Monoclinic Sn5SSe2Te2 from first principles

Sn5SSe2Te2 was modelled from Ge5SSe2Te2 (Cm; itself made from GeTe by substitution) by replacing Ge by Sn.

Method
The geometry is from PBEsol (VASP, 500 eV cutoff) under symmetry constraints. Values from the machine-learned potential PET-OMat-S follow a separate relaxation.

Computing times, on virtual CPUs of a shared server
Method | k-points | One run
PBEsol (VASP) | 10×10×2 | 3.8 min on 6 CPUs
PET-OMat-S | n/a | under 1 s on 1 CPU
One run is the wall time to compute the 10-atom cell from scratch, at fixed geometry with those k-points, plus any analysis of its bands, orbitals and charges, which differs between methods.

The relaxed crystal lies within 0.1 Å of the higher symmetry R3m. In a test of crystals so near a higher symmetry, about one in twenty had stopped over 1 meV per atom short of its minimum. The formation energy's elemental references include the S8 molecule.

Structure
The crystal is monoclinic, Cm (No. 8), with a = 7.411 Å, b = 4.279 Å, c = 17.539 Å, β = 98.1°. Its sites are S 2a (0.481, 0, 0.4880); Sn 2a (0.991, 0, 0.0141), 2a (0.390, 0, 0.2068), 2a (0.788, 0, 0.3999), 2a (0.179, 0, 0.5750), 2a (0.584, 0, 0.7945); Se 2a (0.688, 0, 0.1093), 2a (0.086, 0, 0.3028); Te 2a (0.880, 0, 0.6845), 2a (0.286, 0, 0.9039).

Stability
At 0 K, PET-OMat-S finds no imaginary vibration in a supercell of 40 atoms.

Properties
Formation energy (eV/atom): PBEsol gives −0.376, PET-OMat-S gives −0.370
Volume per atom (Å³): PBEsol gives 27.53, PET-OMat-S gives 29.54
Bulk modulus (GPa): PET-OMat-S gives 30

It has no band gap in PBEsol.